Relaxed structures: La4BiSbSe2

In La4BiSbSe2, every Bi atom was replaced by Al, Sc, Mo or In. Each began in the structure of La4BiSbSe2, and the atoms and the lattice relaxed within its symmetry.

La4BiSbSe2 (P2/m), relaxed in r2SCAN:
{"group": "P2/m", "cell": {"a": 7.756, "b": 4.512, "c": 7.821, "beta": 109.65}, "sites": [["Bi", "1a", 0, 0, 0], ["La", "2m", 0.2613, 0, 0.7506], ["La", "2n", 0.2638, 0.5, 0.258], ["Sb", "1f", 0, 0.5, 0.5], ["Se", "1e", 0.5, 0.5, 0], ["Se", "1g", 0.5, 0, 0.5]]}

La4BiSbSe2 (P2/m), relaxed in HISS:
{"group": "P2/m", "cell": {"a": 7.721, "b": 4.502, "c": 7.792, "beta": 109.74}, "sites": [["Bi", "1a", 0, 0, 0], ["La", "2m", 0.2606, 0, 0.7502], ["La", "2n", 0.2634, 0.5, 0.258], ["Sb", "1f", 0, 0.5, 0.5], ["Se", "1e", 0.5, 0.5, 0], ["Se", "1g", 0.5, 0, 0.5]]}

La4BiSbSe2 (P2/m), relaxed in HSE06:
{"group": "P2/m", "cell": {"a": 7.715, "b": 4.498, "c": 7.784, "beta": 109.73}, "sites": [["Bi", "1a", 0, 0, 0], ["La", "2m", 0.2613, 0, 0.7504], ["La", "2n", 0.2642, 0.5, 0.2583], ["Sb", "1f", 0, 0.5, 0.5], ["Se", "1e", 0.5, 0.5, 0], ["Se", "1g", 0.5, 0, 0.5]]}

La4AlSbSe2 (P2/m), relaxed in HISS:
{"group": "P2/m", "cell": {"a": 7.775, "b": 4.365, "c": 7.778, "beta": 108.7}, "sites": [["Al", "1a", 0, 0, 0], ["La", "2m", 0.2435, 0, 0.7456], ["La", "2n", 0.2515, 0.5, 0.2568], ["Sb", "1e", 0.5, 0.5, 0], ["Se", "1f", 0, 0.5, 0.5], ["Se", "1g", 0.5, 0, 0.5]]}

La4AlSbSe2 (P2/m), relaxed in HSE06:
{"group": "P2/m", "cell": {"a": 7.757, "b": 4.363, "c": 7.762, "beta": 108.7}, "sites": [["Al", "1a", 0, 0, 0], ["La", "2m", 0.2438, 0, 0.7444], ["La", "2n", 0.2518, 0.5, 0.2576], ["Sb", "1e", 0.5, 0.5, 0], ["Se", "1f", 0, 0.5, 0.5], ["Se", "1g", 0.5, 0, 0.5]]}

La4ScSbSe2 (P2/m), unstable to distortion according to a learned potential, relaxed in r2SCAN:
{"group": "P2/m", "cell": {"a": 6.99, "b": 4.298, "c": 8.756, "beta": 107.92}, "sites": [["La", "2m", 0.2578, 0, 0.7332], ["La", "2n", 0.2582, 0.5, 0.277], ["Sb", "1e", 0.5, 0.5, 0], ["Sc", "1a", 0, 0, 0], ["Se", "1f", 0, 0.5, 0.5], ["Se", "1g", 0.5, 0, 0.5]]}

La4ScSbSe2 (P2/m), unstable to distortion according to a learned potential, relaxed in HISS:
{"group": "P2/m", "cell": {"a": 6.985, "b": 4.268, "c": 8.797, "beta": 107.55}, "sites": [["La", "2m", 0.2572, 0, 0.7321], ["La", "2n", 0.2594, 0.5, 0.2791], ["Sb", "1e", 0.5, 0.5, 0], ["Sc", "1a", 0, 0, 0], ["Se", "1f", 0, 0.5, 0.5], ["Se", "1g", 0.5, 0, 0.5]]}

La4ScSbSe2 (P2/m), unstable to distortion according to a learned potential, relaxed in HSE06:
{"group": "P2/m", "cell": {"a": 6.952, "b": 4.266, "c": 8.79, "beta": 107.68}, "sites": [["La", "2m", 0.2582, 0, 0.7315], ["La", "2n", 0.2596, 0.5, 0.2796], ["Sb", "1e", 0.5, 0.5, 0], ["Sc", "1a", 0, 0, 0], ["Se", "1f", 0, 0.5, 0.5], ["Se", "1g", 0.5, 0, 0.5]]}

La4MoSbSe2 (P2/m), spin-polarized, unstable to distortion according to a learned potential, relaxed in r2SCAN:
{"group": "P2/m", "cell": {"a": 7.813, "b": 4.254, "c": 7.832, "beta": 107.55}, "sites": [["La", "2m", 0.2238, 0, 0.7858], ["La", "2n", 0.2564, 0.5, 0.2529], ["Mo", "1a", 0, 0, 0], ["Sb", "1f", 0, 0.5, 0.5], ["Se", "1e", 0.5, 0.5, 0], ["Se", "1g", 0.5, 0, 0.5]]}

La4MoSbSe2 (P2/m), spin-polarized, unstable to distortion according to a learned potential, relaxed in HISS:
{"group": "P2/m", "cell": {"a": 7.805, "b": 4.246, "c": 7.825, "beta": 107.8}, "sites": [["La", "2m", 0.2226, 0, 0.7868], ["La", "2n", 0.2573, 0.5, 0.2554], ["Mo", "1a", 0, 0, 0], ["Sb", "1f", 0, 0.5, 0.5], ["Se", "1e", 0.5, 0.5, 0], ["Se", "1g", 0.5, 0, 0.5]]}

La4MoSbSe2 (P2/m), spin-polarized, unstable to distortion according to a learned potential, relaxed in HSE06:
{"group": "P2/m", "cell": {"a": 7.803, "b": 4.24, "c": 7.824, "beta": 107.89}, "sites": [["La", "2m", 0.2229, 0, 0.787], ["La", "2n", 0.2566, 0.5, 0.2545], ["Mo", "1a", 0, 0, 0], ["Sb", "1f", 0, 0.5, 0.5], ["Se", "1e", 0.5, 0.5, 0], ["Se", "1g", 0.5, 0, 0.5]]}

La4InSbSe2 (P2/m), relaxed in r2SCAN:
{"group": "P2/m", "cell": {"a": 7.826, "b": 4.421, "c": 7.836, "beta": 108.83}, "sites": [["In", "1a", 0, 0, 0], ["La", "2m", 0.2577, 0, 0.7535], ["La", "2n", 0.2617, 0.5, 0.2559], ["Sb", "1f", 0, 0.5, 0.5], ["Se", "1e", 0.5, 0.5, 0], ["Se", "1g", 0.5, 0, 0.5]]}

La4InSbSe2 (P2/m), relaxed in HISS:
{"group": "P2/m", "cell": {"a": 7.813, "b": 4.4, "c": 7.821, "beta": 108.78}, "sites": [["In", "1a", 0, 0, 0], ["La", "2m", 0.2568, 0, 0.7537], ["La", "2n", 0.2616, 0.5, 0.2563], ["Sb", "1f", 0, 0.5, 0.5], ["Se", "1e", 0.5, 0.5, 0], ["Se", "1g", 0.5, 0, 0.5]]}

La4InSbSe2 (P2/m), relaxed in HSE06:
{"group": "P2/m", "cell": {"a": 7.8, "b": 4.399, "c": 7.803, "beta": 108.79}, "sites": [["In", "1a", 0, 0, 0], ["La", "2m", 0.2583, 0, 0.7534], ["La", "2n", 0.2628, 0.5, 0.257], ["Sb", "1f", 0, 0.5, 0.5], ["Se", "1e", 0.5, 0.5, 0], ["Se", "1g", 0.5, 0, 0.5]]}

La4ScSbSe2 (P2/m), held on the lattice of La4BiSbSe2, relaxed in PBEsol:
{"group": "P2/m", "cell": {"a": 7.639, "b": 4.444, "c": 7.7, "beta": 109.65}, "sites": [["La", "2m", 0.2737, 0, 0.7505], ["La", "2n", 0.2787, 0.5, 0.2659], ["Sb", "1f", 0, 0.5, 0.5], ["Sc", "1a", 0, 0, 0], ["Se", "1e", 0.5, 0.5, 0], ["Se", "1g", 0.5, 0, 0.5]]}

La4ScSbSe2 (P2/m), held on the lattice of La4BiSbSe2, relaxed in r2SCAN:
{"group": "P2/m", "cell": {"a": 7.756, "b": 4.512, "c": 7.82, "beta": 109.65}, "sites": [["La", "2m", 0.2685, 0, 0.7524], ["La", "2n", 0.2742, 0.5, 0.2631], ["Sb", "1f", 0, 0.5, 0.5], ["Sc", "1a", 0, 0, 0], ["Se", "1e", 0.5, 0.5, 0], ["Se", "1g", 0.5, 0, 0.5]]}

La4ScSbSe2 (P2/m), held on the lattice of La4BiSbSe2, relaxed in HISS:
{"group": "P2/m", "cell": {"a": 7.721, "b": 4.502, "c": 7.793, "beta": 109.74}, "sites": [["La", "2m", 0.2728, 0, 0.7491], ["La", "2n", 0.2759, 0.5, 0.2647], ["Sb", "1f", 0, 0.5, 0.5], ["Sc", "1a", 0, 0, 0], ["Se", "1e", 0.5, 0.5, 0], ["Se", "1g", 0.5, 0, 0.5]]}

La4ScSbSe2 (P2/m), held on the lattice of La4BiSbSe2, relaxed in HSE06:
{"group": "P2/m", "cell": {"a": 7.715, "b": 4.498, "c": 7.785, "beta": 109.73}, "sites": [["La", "2m", 0.2726, 0, 0.7498], ["La", "2n", 0.2764, 0.5, 0.2652], ["Sb", "1f", 0, 0.5, 0.5], ["Sc", "1a", 0, 0, 0], ["Se", "1e", 0.5, 0.5, 0], ["Se", "1g", 0.5, 0, 0.5]]}
